Relaxed structures from a DFT study of In on B's site in BN (P63/mmc)

They can include metastable forms and reference structures, such as a clean host or a free molecule. Learned potentials proposed many of the starting structures, and made any amorphous part.

A periodic cell (B99InN100, charge +2, atomic moments summing to 1.5 μB), relaxed in r2SCAN+rVV10:
200
Lattice="12.5026 0 0 6.2513 10.8276 0 0 0 13.0573" pbc="T T T"
N 3.781 0.718 1.524
N 8.721 0.718 1.48
B 2.555 1.451 1.537
B 9.949 1.45 1.487
N 2.509 2.892 1.536
N 9.992 2.893 1.515
B 11.218 3.653 1.512
B 13.786 3.652 1.521
N 11.239 5.081 1.498
N 13.764 5.08 1.492
B 12.502 5.791 1.518
B 15.019 5.786 1.537
B 6.252 7.925 1.542
B 16.251 7.921 1.523
N 6.252 9.373 1.506
N 8.771 9.358 1.51
N 16.234 9.359 1.464
B 7.523 10.053 1.519
B 10.017 10.096 1.54
B 14.989 10.097 1.499
B 17.483 10.056 1.48
N 11.118 0.643 1.648
N 6.252 0.72 1.587
B 5.02 1.451 1.573
B 7.484 1.451 1.554
N 5.005 2.89 1.595
N 7.497 2.89 1.587
B 3.764 3.616 1.562
B 6.251 3.615 1.601
B 8.738 3.617 1.559
N 3.755 5.054 1.572
N 6.251 5.053 1.609
N 8.746 5.055 1.589
B 5.005 5.772 1.583
B 7.496 5.772 1.597
B 9.986 5.786 1.558
N 5.002 7.213 1.559
N 7.502 7.213 1.581
N 10.003 7.218 1.583
N 12.502 7.222 1.564
N 15.002 7.219 1.551
B 8.755 7.92 1.56
B 11.25 7.938 1.573
B 13.753 7.939 1.555
N 11.257 9.381 1.581
N 13.749 9.381 1.558
B 12.503 10.106 1.573
N 1.392 0.637 1.73
N 12.501 3.05 1.711
In 12.467 1.432 2.984
B 6.252 0.719 4.897
N 5.002 1.443 4.914
N 7.502 1.443 4.91
B 5.004 2.887 4.922
B 7.499 2.887 4.918
N 6.252 3.608 4.891
N 8.754 3.608 4.945
B 3.752 5.055 4.924
B 6.252 5.053 4.895
B 8.752 5.055 4.916
N 5.001 5.775 4.895
N 7.503 5.775 4.889
N 10.003 5.775 4.909
N 12.503 5.776 4.939
N 15.003 5.776 4.919
B 5 7.216 4.922
B 7.504 7.216 4.92
B 10.005 7.219 4.896
B 12.503 7.223 4.894
B 15.001 7.22 4.9
N 6.252 7.941 4.95
N 8.753 7.94 4.912
N 11.253 7.94 4.878
N 13.753 7.941 4.881
N 16.253 7.94 4.915
B 11.257 9.382 4.894
B 13.75 9.382 4.893
N 10.003 10.105 4.939
N 12.503 10.105 4.879
N 15.003 10.105 4.936
B 3.766 0.716 4.984
B 8.737 0.716 4.979
N 3.75 3.608 4.952
B 11.251 5.069 4.98
B 13.756 5.069 4.986
B 8.765 9.374 4.982
B 16.241 9.373 4.982
N 2.507 1.443 5.091
N 9.996 1.443 5.085
N 12.502 1.444 5.148
B 2.513 2.894 5.066
B 9.99 2.895 5.059
N 11.25 3.615 5.085
N 13.756 3.615 5.093
B 6.252 9.369 5.063
N 7.505 10.1 5.088
N 17.5 10.1 5.088
B 1.299 0.694 5.203
B 11.205 0.694 5.207
B 12.504 2.943 5.204
N 1.252 0.721 8.198
N 3.752 0.721 8.189
N 6.253 0.722 8.16
N 8.754 0.721 8.173
N 11.254 0.721 8.188
B 2.506 1.444 8.208
B 5.004 1.444 8.177
B 7.502 1.443 8.168
B 10 1.444 8.195
B 12.504 1.442 8.217
N 2.502 2.887 8.204
N 5.002 2.887 8.172
N 7.503 2.887 8.163
N 10.003 2.886 8.191
N 12.504 2.886 8.198
B 3.754 3.61 8.188
B 6.253 3.609 8.165
B 8.751 3.609 8.178
B 11.251 3.61 8.203
B 13.757 3.611 8.209
N 3.753 5.052 8.173
N 6.253 5.052 8.159
N 8.754 5.051 8.166
N 11.254 5.051 8.186
N 13.755 5.051 8.19
B 5.003 5.773 8.167
B 7.503 5.773 8.165
B 10.003 5.774 8.175
B 12.504 5.775 8.184
B 15.006 5.775 8.179
N 5.003 7.217 8.168
N 7.503 7.217 8.168
N 10.004 7.217 8.165
N 12.505 7.217 8.163
N 15.005 7.217 8.164
B 6.253 7.936 8.181
B 8.754 7.937 8.176
B 11.254 7.939 8.165
B 13.755 7.939 8.163
B 16.255 7.938 8.172
N 6.252 9.382 8.194
N 8.753 9.382 8.186
N 11.254 9.383 8.162
N 13.755 9.383 8.156
N 16.255 9.383 8.177
B 7.504 10.1 8.203
B 10.005 10.104 8.183
B 12.504 10.105 8.161
B 15.003 10.104 8.172
B 17.504 10.101 8.197
B 1.25 0.722 11.41
B 3.752 0.722 11.409
B 6.252 0.722 11.398
B 8.751 0.722 11.398
B 11.255 0.722 11.404
N 2.501 1.443 11.424
N 5.002 1.443 11.408
N 7.502 1.443 11.4
N 10.003 1.443 11.413
N 12.503 1.443 11.403
B 2.502 2.888 11.41
B 5.002 2.887 11.402
B 7.502 2.887 11.399
B 10.002 2.888 11.407
B 12.504 2.886 11.41
N 3.751 3.609 11.408
N 6.252 3.609 11.405
N 8.752 3.609 11.407
N 11.253 3.608 11.419
N 13.753 3.608 11.418
B 3.752 5.052 11.395
B 6.252 5.052 11.398
B 8.752 5.052 11.401
B 11.252 5.053 11.404
B 13.754 5.053 11.399
N 5.002 5.774 11.397
N 7.502 5.774 11.403
N 10.002 5.774 11.405
N 12.503 5.774 11.402
N 15.004 5.774 11.395
B 5.002 7.217 11.388
B 7.502 7.217 11.396
B 10.002 7.217 11.4
B 12.503 7.218 11.394
B 15.004 7.217 11.386
N 6.252 7.939 11.397
N 8.752 7.939 11.403
N 11.253 7.94 11.404
N 13.754 7.94 11.394
N 16.254 7.939 11.388
B 6.252 9.382 11.399
B 8.753 9.382 11.404
B 11.253 9.384 11.4
B 13.753 9.383 11.39
B 16.254 9.382 11.389
N 7.502 10.105 11.415
N 10.003 10.105 11.41
N 12.503 10.105 11.401
N 15.004 10.105 11.394
N 17.505 10.105 11.405

A periodic cell (B99InN100, charge -2), relaxed in r2SCAN+rVV10:
200
Lattice="12.5026 0 0 6.2513 10.8276 0 0 0 13.0573" pbc="T T T"
In 12.506 1.955 0.668
N 6.252 9.391 1.534
N 1.368 0.69 1.629
N 11.133 0.688 1.612
N 6.251 5.048 1.639
B 5 5.77 1.634
B 7.501 5.772 1.632
N 5 7.212 1.589
N 7.5 7.213 1.585
N 10.004 7.207 1.596
N 12.501 7.21 1.609
N 14.999 7.207 1.601
B 8.756 7.931 1.612
B 11.252 7.93 1.606
B 13.751 7.929 1.608
B 16.247 7.931 1.617
B 6.249 7.955 1.565
N 11.258 9.37 1.629
N 13.746 9.37 1.632
B 7.524 10.124 1.608
B 17.48 10.122 1.605
N 6.251 0.711 1.691
N 5 2.883 1.731
N 7.502 2.883 1.728
B 6.251 3.604 1.687
N 3.75 5.048 1.702
N 8.749 5.047 1.697
B 10 5.769 1.675
B 12.501 5.775 1.743
B 15.002 5.769 1.678
N 8.769 9.359 1.665
N 16.234 9.359 1.67
B 10.009 10.095 1.701
B 12.502 10.094 1.653
B 14.994 10.095 1.703
N 3.793 0.707 1.817
N 8.709 0.707 1.816
B 5.013 1.435 1.754
B 7.489 1.435 1.752
B 9.973 1.416 1.844
B 3.738 3.602 1.805
B 8.764 3.601 1.801
N 11.244 5.067 1.799
N 13.758 5.066 1.798
B 2.529 1.418 1.853
N 2.496 2.894 1.998
N 10.007 2.892 1.991
B 11.252 3.669 2.187
B 13.75 3.668 2.189
N 12.501 3.136 2.735
B 12.503 2.902 4.358
N 12.502 1.434 4.745
B 1.232 0.734 4.824
B 11.271 0.734 4.824
B 3.742 0.732 4.914
B 6.251 0.73 4.936
B 8.761 0.732 4.913
N 2.5 1.448 4.889
N 10.003 1.448 4.888
B 2.491 2.899 4.915
B 10.012 2.899 4.913
N 11.237 3.619 4.852
N 13.769 3.619 4.852
B 11.249 5.04 4.921
B 13.757 5.041 4.922
B 6.252 5.059 4.948
N 5.003 5.782 4.945
N 7.5 5.781 4.942
N 12.503 5.777 4.911
B 5.002 7.225 4.915
B 7.501 7.225 4.914
B 10.001 7.221 4.935
B 12.503 7.214 4.915
B 15.005 7.221 4.937
N 6.252 7.943 4.899
N 8.751 7.945 4.92
N 11.252 7.945 4.919
N 13.753 7.945 4.92
N 16.254 7.945 4.921
B 6.252 9.392 4.879
B 8.747 9.392 4.902
B 11.251 9.389 4.912
B 13.755 9.389 4.912
B 16.258 9.392 4.902
N 7.501 10.107 4.89
N 10.002 10.111 4.915
N 12.503 10.111 4.916
N 15.003 10.111 4.916
N 17.504 10.106 4.889
N 5.001 1.45 4.951
N 7.501 1.45 4.951
B 4.999 2.895 4.97
B 7.504 2.895 4.967
N 3.756 3.617 4.994
N 6.252 3.616 4.969
N 8.747 3.617 4.99
B 3.752 5.058 4.97
B 8.752 5.058 4.967
N 9.998 5.783 4.972
N 15.007 5.783 4.974
N 1.244 0.717 8.041
N 11.243 0.718 8.042
B 12.494 1.444 8.044
N 3.744 0.717 8.113
N 8.743 0.718 8.113
B 2.49 1.44 8.077
B 4.992 1.439 8.142
B 7.494 1.439 8.141
B 9.996 1.441 8.076
N 2.492 2.883 8.099
N 9.994 2.883 8.096
N 12.495 2.884 8.055
B 3.739 3.603 8.136
B 8.747 3.604 8.132
B 11.249 3.603 8.083
B 13.74 3.603 8.085
N 8.745 5.049 8.146
N 11.245 5.05 8.112
N 13.745 5.05 8.114
B 9.997 5.769 8.132
B 12.495 5.769 8.119
B 14.993 5.769 8.136
N 4.993 7.214 8.135
N 7.494 7.215 8.134
N 9.995 7.215 8.139
N 12.495 7.215 8.141
N 14.995 7.215 8.142
B 6.244 7.938 8.114
B 8.745 7.937 8.124
B 11.246 7.936 8.14
B 13.745 7.936 8.142
B 16.245 7.937 8.126
N 6.244 9.38 8.076
N 8.745 9.38 8.101
N 11.245 9.38 8.142
N 13.745 9.381 8.142
N 16.245 9.38 8.102
B 7.494 10.105 8.065
B 9.994 10.102 8.116
B 12.495 10.102 8.145
B 14.996 10.103 8.116
B 17.496 10.104 8.066
N 6.243 0.718 8.153
N 4.993 2.883 8.156
N 7.494 2.883 8.153
B 6.243 3.604 8.162
N 3.742 5.048 8.151
N 6.243 5.049 8.164
B 4.992 5.77 8.153
B 7.495 5.77 8.15
N 12.502 1.419 10.988
B 1.244 0.717 11.111
B 11.258 0.717 11.109
B 6.25 9.382 11.241
N 7.504 10.098 11.193
N 17.5 10.098 11.193
N 2.494 1.446 11.258
N 10.007 1.445 11.254
B 2.492 2.9 11.285
B 10.009 2.899 11.283
N 11.241 3.618 11.271
N 13.764 3.619 11.27
B 11.251 5.042 11.344
B 13.753 5.043 11.345
N 6.25 7.94 11.339
B 8.75 9.386 11.321
B 16.254 9.386 11.322
B 3.741 0.728 11.358
B 6.251 0.727 11.434
B 8.761 0.729 11.357
N 4.997 1.447 11.418
N 7.504 1.447 11.415
B 4.998 2.892 11.409
B 7.503 2.892 11.408
N 3.753 3.613 11.359
N 6.25 3.613 11.431
N 8.748 3.613 11.356
B 3.749 5.056 11.389
B 6.25 5.056 11.423
B 8.752 5.055 11.386
N 5.001 5.778 11.413
N 7.5 5.778 11.41
N 9.999 5.779 11.373
N 12.502 5.776 11.389
N 15.005 5.779 11.375
B 5.001 7.221 11.383
B 7.501 7.221 11.38
B 10.001 7.219 11.396
B 12.502 7.214 11.416
B 15.002 7.219 11.399
N 8.751 7.942 11.375
N 11.251 7.944 11.412
N 13.752 7.944 11.414
N 16.253 7.943 11.378
B 11.25 9.387 11.415
B 13.754 9.388 11.415
N 10 10.109 11.366
N 12.502 10.11 11.431
N 15.004 10.11 11.366
B 12.502 2.852 11.497

A periodic cell (B99InN100, charge -1, atomic moments summing to 0.6 μB), relaxed in r2SCAN+rVV10:
200
Lattice="12.5026 0 0 6.2513 10.8276 0 0 0 13.0573" pbc="T T T"
In 12.851 1.499 0.676
N 11.101 0.619 1.247
B 9.984 1.421 1.508
N 6.252 0.725 1.642
B 7.494 1.448 1.645
N 7.5 2.894 1.6
N 10.011 2.89 1.577
B 6.25 3.613 1.645
B 8.764 3.607 1.592
N 6.251 5.057 1.635
N 8.751 5.058 1.606
B 7.502 5.778 1.623
B 9.998 5.79 1.633
N 7.503 7.22 1.645
N 10.005 7.225 1.59
B 8.759 7.936 1.642
B 11.254 7.946 1.624
N 11.26 9.386 1.63
B 12.503 10.11 1.645
B 17.472 10.097 1.595
N 8.721 0.722 1.676
B 5.012 1.447 1.724
N 5.001 2.893 1.724
N 11.237 5.095 1.736
B 5.001 5.778 1.687
N 5.003 7.222 1.688
N 12.503 7.231 1.671
N 15.002 7.227 1.735
B 13.752 7.947 1.694
B 16.25 7.939 1.74
B 6.255 7.958 1.684
N 6.258 9.396 1.727
N 8.779 9.357 1.749
N 13.746 9.386 1.667
B 10.015 10.104 1.743
B 14.994 10.106 1.698
N 3.791 0.718 1.839
B 3.741 3.606 1.838
B 11.26 3.646 1.787
N 3.753 5.057 1.765
B 12.502 5.792 1.769
B 15.01 5.793 1.796
N 16.231 9.365 1.758
N 13.767 5.101 1.885
B 7.545 10.091 1.947
N 2.509 2.891 2.04
N 12.49 3.03 2.027
B 13.741 3.661 2.029
B 2.541 1.403 2.105
N 1.379 0.622 2.3
B 1.248 0.722 4.938
B 6.254 0.722 4.913
B 8.757 0.722 4.882
B 11.26 0.724 4.916
N 7.504 1.443 4.893
N 10.004 1.443 4.892
B 7.505 2.886 4.891
B 10.006 2.885 4.895
B 12.503 2.881 4.942
N 6.254 3.608 4.919
N 8.753 3.608 4.886
N 11.252 3.609 4.941
B 11.254 5.049 4.924
B 6.254 5.052 4.911
B 8.754 5.051 4.889
N 5.004 5.774 4.936
N 7.504 5.773 4.898
N 10.003 5.774 4.904
N 12.504 5.774 4.948
B 5.004 7.218 4.922
B 7.503 7.217 4.908
B 10.003 7.217 4.906
B 12.504 7.216 4.923
B 15.006 7.217 4.937
N 6.253 7.938 4.925
N 8.754 7.938 4.919
N 11.254 7.939 4.912
N 13.755 7.939 4.927
N 16.256 7.939 4.928
B 6.254 9.385 4.934
B 8.75 9.384 4.947
B 11.253 9.384 4.918
B 13.756 9.383 4.906
B 16.258 9.385 4.904
N 10.004 10.104 4.949
N 12.504 10.105 4.912
N 15.005 10.104 4.902
N 17.506 10.105 4.918
B 3.751 0.723 4.971
N 2.505 1.444 5.009
N 5.004 1.443 4.954
N 12.502 1.443 4.983
B 2.502 2.886 4.993
B 5.003 2.887 4.951
N 3.756 3.61 4.992
N 13.755 3.609 4.992
B 13.755 5.05 4.966
B 3.754 5.051 4.962
N 15.006 5.774 4.969
N 7.502 10.1 4.983
N 1.25 0.724 8.076
N 3.75 0.725 8.121
N 6.25 0.725 8.144
N 8.75 0.724 8.113
N 11.25 0.724 8.066
B 2.498 1.446 8.097
B 4.999 1.446 8.136
B 7.501 1.446 8.131
B 10.001 1.446 8.087
B 12.501 1.446 8.066
N 2.499 2.891 8.11
N 5 2.89 8.146
N 7.5 2.89 8.139
N 10 2.89 8.098
N 12.501 2.892 8.076
B 3.748 3.612 8.134
B 6.25 3.612 8.147
B 8.751 3.612 8.124
B 11.251 3.612 8.092
B 13.751 3.613 8.096
N 8.75 5.056 8.138
N 11.25 5.057 8.12
N 13.751 5.057 8.127
B 7.5 5.778 8.145
B 10 5.778 8.134
B 12.501 5.778 8.131
B 15.001 5.777 8.143
N 4.999 7.221 8.145
N 7.5 7.221 8.14
N 10.001 7.222 8.144
B 6.249 7.944 8.129
B 8.75 7.944 8.135
B 11.251 7.944 8.147
B 13.751 7.943 8.149
B 16.252 7.943 8.138
N 6.25 9.386 8.104
N 8.751 9.386 8.121
N 11.252 9.387 8.147
N 13.752 9.387 8.146
N 16.252 9.386 8.118
B 7.501 10.109 8.095
B 10.001 10.109 8.127
B 12.502 10.109 8.145
B 15.002 10.108 8.123
B 17.502 10.108 8.089
N 3.749 5.056 8.15
N 6.25 5.056 8.153
B 4.999 5.777 8.151
N 12.501 7.222 8.15
N 15.001 7.221 8.152
N 12.488 1.443 10.957
B 1.25 0.723 11.138
B 11.24 0.717 11.112
B 12.499 2.892 11.114
N 2.507 1.444 11.169
N 9.998 1.443 11.22
B 2.504 2.887 11.235
N 11.253 3.608 11.24
N 13.753 3.608 11.206
N 7.501 10.106 11.227
N 17.502 10.104 11.22
B 3.751 0.722 11.31
B 8.752 0.721 11.346
B 10 2.886 11.277
B 13.753 5.05 11.344
B 6.25 9.383 11.271
B 8.751 9.386 11.338
B 6.252 0.721 11.416
N 5 1.443 11.381
N 7.502 1.443 11.401
B 5.001 2.886 11.39
B 7.502 2.886 11.401
N 3.75 3.608 11.354
N 6.251 3.608 11.418
N 8.753 3.608 11.368
B 3.751 5.051 11.406
B 6.252 5.052 11.428
B 8.753 5.052 11.406
B 11.253 5.051 11.355
N 5.001 5.774 11.429
N 7.502 5.775 11.423
N 10.003 5.773 11.407
N 12.504 5.772 11.385
N 15.003 5.772 11.412
B 5.002 7.219 11.414
B 7.502 7.22 11.405
B 10.002 7.218 11.425
B 12.504 7.217 11.435
B 15.004 7.217 11.439
N 6.251 7.942 11.371
N 8.752 7.942 11.398
N 11.253 7.94 11.434
N 13.754 7.939 11.444
N 16.254 7.941 11.417
B 11.252 9.384 11.422
B 13.754 9.384 11.432
B 16.255 9.385 11.352
N 10.001 10.106 11.361
N 12.503 10.105 11.43
N 15.005 10.105 11.382

A periodic cell (B99InN100, charge +1, atomic moments summing to 0.8 μB), relaxed in r2SCAN+rVV10:
200
Lattice="12.5026 0 0 6.2513 10.8276 0 0 0 13.0573" pbc="T T T"
In 12.577 1.463 0.333
N 11.066 0.637 1.357
N 1.402 0.67 1.631
B 9.935 1.416 1.625
N 12.515 3.063 1.634
N 6.256 5.056 1.641
N 6.247 9.394 1.607
B 17.457 10.081 1.603
N 6.251 0.716 1.726
B 5.026 1.448 1.749
B 7.481 1.444 1.746
N 5.013 2.893 1.702
N 7.499 2.889 1.681
N 9.989 2.882 1.667
B 3.773 3.619 1.735
B 6.257 3.615 1.67
B 8.742 3.612 1.681
B 11.206 3.64 1.743
N 3.762 5.06 1.701
N 8.751 5.056 1.669
B 5.011 5.78 1.67
B 7.5 5.779 1.655
B 9.989 5.787 1.706
B 15.023 5.787 1.734
N 5.003 7.22 1.669
N 7.499 7.22 1.66
N 10.002 7.219 1.689
N 12.502 7.215 1.721
N 15.002 7.216 1.725
B 6.25 7.948 1.653
B 8.753 7.929 1.709
B 11.252 7.937 1.712
B 13.752 7.935 1.733
B 16.249 7.929 1.728
N 11.258 9.375 1.719
N 13.742 9.372 1.733
B 7.529 10.083 1.698
B 12.501 10.1 1.73
N 3.803 0.714 1.805
N 8.703 0.711 1.785
B 2.571 1.433 1.775
N 2.528 2.893 1.78
B 13.808 3.647 1.804
N 11.24 5.075 1.761
N 13.771 5.079 1.792
B 12.503 5.784 1.763
N 8.771 9.36 1.771
N 16.226 9.357 1.771
B 10.016 10.095 1.77
B 14.983 10.093 1.764
B 1.249 0.723 4.899
B 3.752 0.722 4.926
B 6.252 0.723 4.933
B 8.752 0.722 4.913
B 11.253 0.722 4.893
N 2.501 1.444 4.913
N 5.002 1.444 4.934
N 7.502 1.445 4.924
N 10.002 1.444 4.9
N 12.502 1.444 4.903
B 2.502 2.887 4.92
B 5.002 2.888 4.93
B 7.502 2.888 4.917
B 10.001 2.887 4.9
B 12.503 2.885 4.901
N 3.752 3.61 4.929
N 6.252 3.61 4.921
N 8.752 3.61 4.907
N 11.252 3.609 4.896
N 13.753 3.609 4.908
B 3.752 5.054 4.93
B 6.252 5.054 4.917
B 8.751 5.054 4.912
B 11.252 5.054 4.918
B 13.754 5.054 4.926
N 5.001 5.775 4.921
N 7.502 5.776 4.91
N 10.002 5.775 4.917
N 12.503 5.775 4.925
N 15.004 5.775 4.933
B 5.001 7.219 4.915
B 7.502 7.219 4.91
B 10.002 7.219 4.923
B 12.503 7.22 4.933
B 15.004 7.22 4.932
N 6.251 7.941 4.904
N 8.752 7.94 4.917
N 11.252 7.941 4.929
N 13.753 7.941 4.935
N 16.254 7.941 4.922
B 6.251 9.385 4.898
B 8.752 9.384 4.914
B 11.253 9.385 4.933
B 13.753 9.385 4.933
B 16.254 9.385 4.91
N 7.502 10.106 4.899
N 10.002 10.106 4.928
N 12.503 10.107 4.935
N 15.003 10.106 4.923
N 17.504 10.107 4.896
N 1.25 0.722 8.113
N 3.751 0.722 8.128
N 6.251 0.722 8.147
N 8.751 0.722 8.122
N 11.252 0.722 8.107
B 2.503 1.444 8.108
B 5.002 1.444 8.136
B 7.5 1.444 8.132
B 9.998 1.444 8.101
B 12.502 1.443 8.088
N 2.501 2.888 8.119
N 5.001 2.888 8.145
N 7.501 2.888 8.14
N 10.001 2.888 8.111
N 12.502 2.888 8.116
B 3.752 3.611 8.132
B 6.251 3.61 8.145
B 8.749 3.611 8.124
B 11.249 3.612 8.106
B 13.755 3.612 8.11
N 3.75 5.053 8.146
N 8.751 5.053 8.138
N 11.252 5.053 8.126
N 13.752 5.053 8.131
B 5.001 5.775 8.145
B 7.5 5.775 8.141
B 10 5.776 8.132
B 12.502 5.776 8.131
B 15.004 5.776 8.138
N 5 7.218 8.139
N 7.501 7.218 8.137
N 10.002 7.219 8.143
N 15.002 7.219 8.148
B 6.251 7.938 8.123
B 8.751 7.939 8.13
B 11.252 7.941 8.145
B 13.752 7.941 8.147
B 16.252 7.939 8.133
N 6.251 9.383 8.109
N 8.752 9.384 8.123
N 11.252 9.384 8.149
N 13.752 9.384 8.149
N 16.253 9.384 8.122
B 7.502 10.102 8.102
B 10.003 10.105 8.128
B 12.502 10.106 8.146
B 15.001 10.105 8.126
B 17.502 10.102 8.1
N 6.251 5.053 8.152
N 12.502 7.218 8.151
B 1.291 0.697 11.124
B 11.207 0.697 11.13
B 12.5 2.936 11.133
N 2.505 1.444 11.231
N 9.994 1.444 11.215
N 12.501 1.444 11.181
N 11.247 3.614 11.235
N 13.753 3.614 11.246
N 7.501 10.101 11.221
N 17.498 10.101 11.214
B 3.762 0.717 11.341
B 8.738 0.717 11.329
B 2.511 2.894 11.267
B 9.987 2.892 11.256
B 11.247 5.066 11.343
B 6.247 9.37 11.25
B 8.759 9.375 11.334
B 16.242 9.376 11.332
B 6.25 0.72 11.431
N 4.999 1.443 11.411
N 7.499 1.442 11.405
B 5.002 2.887 11.407
B 7.497 2.886 11.4
N 3.748 3.609 11.377
N 6.249 3.608 11.431
N 8.749 3.609 11.364
B 3.749 5.056 11.409
B 6.249 5.053 11.429
B 8.748 5.055 11.399
B 13.753 5.067 11.35
N 4.998 5.774 11.432
N 7.499 5.774 11.426
N 10 5.775 11.406
N 12.5 5.775 11.391
N 15 5.775 11.418
B 4.997 7.216 11.398
B 7.5 7.216 11.395
B 10.001 7.22 11.427
B 12.5 7.222 11.441
B 14.999 7.221 11.433
N 6.248 7.94 11.358
N 8.749 7.941 11.4
N 16.25 7.941 11.404
B 11.253 9.383 11.438
B 13.749 9.383 11.438
N 10 10.105 11.381
N 15.001 10.106 11.377
N 11.25 7.94 11.451
N 13.75 7.941 11.455
N 12.501 10.105 11.452

A periodic cell (B47InN48, charge +2, net moment 2 μB), relaxed in HSE06:
96
Lattice="3.7508 -6.4965 6.5286 -7.5016 0 6.5286 -5.001 -8.662 0" pbc="T T T"
B -1.265 -0.77 1.45
B -2.433 -7.206 1.523
N -2.492 -5.772 1.507
B -3.718 -5.016 1.491
B -1.237 -5.049 1.55
N -3.747 -3.59 1.484
N -1.248 -3.611 1.533
B -2.493 -2.891 1.492
B 0.004 -2.903 1.533
N -2.515 -1.456 1.46
N 0.002 -1.456 1.474
N -6.386 -8.009 1.599
N -3.601 -8.031 1.702
N -5.011 -5.618 1.659
In -5.044 -7.223 2.943
B -3.749 -12.273 4.883
N -2.498 -11.551 4.884
N -5.001 -11.547 4.918
B -2.487 -10.116 4.932
N -8.752 -9.383 4.912
N -1.248 -9.385 4.893
B -8.767 -7.945 4.937
B -1.234 -7.946 4.924
N 0.002 -7.218 4.863
B 0.003 -5.775 4.874
N -1.252 -5.052 4.913
N 1.25 -5.052 4.858
B -6.255 -3.593 4.931
B -1.251 -3.609 4.916
N -5.001 -2.886 4.908
N -2.501 -2.886 4.92
B -5.006 -1.441 4.88
B -7.514 -10.112 4.952
B -5 -10.119 5.01
N -6.254 -9.387 5.037
N -3.746 -9.388 5.027
N -7.507 -7.218 5.03
N -2.493 -7.219 5.024
B -7.513 -5.767 5.002
B -2.489 -5.768 5.007
N -6.253 -5.047 5.028
N -3.749 -5.047 5.037
B -3.752 -3.595 4.952
B -6.3 -7.967 5.145
B -3.701 -7.968 5.134
N -5 -7.217 5.083
B -5.001 -5.718 5.141
B -3.817 -13.697 8.006
N -3.77 -12.259 8.033
B -2.549 -11.499 8.033
B -11.228 -9.453 8.03
B -0.014 -7.218 8.037
N -0.036 -5.773 8.035
N -6.261 -12.268 8.138
B -5.023 -11.538 8.105
N -9.982 -10.135 8.063
N -7.499 -10.108 8.15
N -5.009 -10.099 8.146
N -2.52 -10.074 8.057
B -8.735 -9.395 8.104
B -3.771 -9.363 8.128
B -1.256 -9.369 8.055
N -8.719 -7.944 8.079
N -1.257 -7.936 8.09
B -7.479 -7.211 8.137
B -2.506 -7.212 8.144
N -7.499 -5.774 8.137
B -1.278 -5.045 8.116
N -6.251 -3.614 8.127
B -4.993 -2.914 8.125
B -7.507 -11.551 8.159
B -6.254 -9.381 8.163
N -6.244 -7.938 8.158
N -3.757 -7.929 8.153
B -5.001 -7.21 8.185
N -5.006 -5.772 8.175
N -2.512 -5.775 8.163
B -6.252 -5.052 8.16
B -3.755 -5.055 8.182
N -3.749 -3.618 8.168
B -7.506 -14.436 11.376
N -8.752 -13.715 11.363
N -6.252 -13.716 11.413
B -8.749 -12.276 11.38
B -6.252 -12.272 11.403
N -7.499 -11.551 11.385
N -4.998 -11.55 11.43
B -7.496 -10.108 11.383
B -5 -10.104 11.392
N -6.249 -9.385 11.367
N -3.75 -9.382 11.394
B -6.248 -7.941 11.367
B -3.752 -7.938 11.371
N -5 -7.217 11.363
N -2.5 -7.218 11.383
B -5 -5.774 11.365

A periodic cell (B47InN48, charge +1, net moment 1 μB), relaxed in HSE06:
96
Lattice="3.7508 -6.4965 6.5286 -7.5016 0 6.5286 -5.001 -8.662 0" pbc="T T T"
N 0.003 -1.433 1.626
B -1.29 -0.742 1.639
B -3.708 -9.408 1.696
N -3.591 -7.997 1.667
N -4.998 -5.582 1.654
B -1.227 -5.044 1.718
N -1.24 -3.604 1.704
B 0.009 -2.876 1.656
B -2.421 -7.236 1.763
N -2.472 -5.771 1.784
B -3.689 -5.016 1.822
N -3.741 -3.592 1.805
B -2.488 -2.885 1.765
N -2.526 -1.464 1.774
B -3.763 -12.267 4.792
N -2.503 -11.546 4.774
N 1.244 -5.053 4.757
N -5 -11.551 4.877
B -7.496 -10.108 4.921
B -5.002 -10.104 4.899
B -2.506 -10.093 4.853
N -8.75 -9.385 4.891
N -6.25 -9.384 4.92
N -3.751 -9.383 4.899
N -1.252 -9.383 4.885
B -8.737 -7.947 4.851
B -6.247 -7.941 4.916
B -3.754 -7.937 4.921
B -1.255 -7.937 4.908
N -7.5 -7.219 4.895
N -5.001 -7.218 4.937
N -2.501 -7.218 4.934
N -0.001 -7.218 4.879
B -7.5 -5.777 4.891
B -5.002 -5.778 4.935
B -2.503 -5.777 4.937
B -0.013 -5.778 4.853
N -6.253 -5.053 4.912
N -3.752 -5.054 4.943
N -1.251 -5.054 4.917
B -6.251 -3.611 4.901
B -3.749 -3.611 4.94
B -1.252 -3.611 4.914
N -5.001 -2.889 4.915
N -2.5 -2.889 4.941
B -4.989 -1.453 4.863
In -1.177 -13.713 6.928
N -2.684 -14.514 7.974
B -4.999 -7.214 8.14
N -5.004 -5.771 8.146
B -3.758 -5.06 8.147
B -3.828 -13.742 8.172
N -6.262 -12.277 8.176
N -3.774 -12.276 8.214
B -7.501 -11.553 8.166
B -5.019 -11.549 8.187
N -7.49 -10.115 8.179
N -5.008 -10.108 8.167
B -8.728 -9.392 8.239
B -6.25 -9.384 8.162
B -3.776 -9.369 8.187
N -1.267 -7.953 8.248
N -6.233 -7.941 8.158
N -3.758 -7.935 8.157
B -7.465 -7.215 8.212
B -2.511 -7.226 8.191
N -7.488 -5.771 8.191
N -2.52 -5.784 8.19
B -1.284 -5.057 8.216
B -6.249 -5.046 8.157
N -6.245 -3.606 8.169
N -3.744 -3.622 8.175
B -4.988 -2.902 8.193
B -2.567 -11.511 8.28
N -9.969 -10.135 8.258
N -2.528 -10.082 8.266
B -1.26 -9.383 8.283
N -8.687 -7.948 8.287
B -0.022 -7.231 8.275
N -0.063 -5.789 8.278
B -7.459 -14.462 11.206
B -8.754 -12.224 11.21
B -5.045 -5.798 11.21
N -8.75 -13.714 11.26
N -6.245 -13.715 11.296
B -6.242 -12.267 11.319
N -7.501 -11.545 11.302
B -3.753 -7.95 11.315
N -5.004 -7.222 11.28
N -2.497 -7.223 11.296
N -5.003 -11.549 11.391
B -7.504 -10.093 11.374
B -5.003 -10.105 11.394
N -6.253 -9.383 11.394
N -3.753 -9.383 11.391
B -6.263 -7.944 11.364
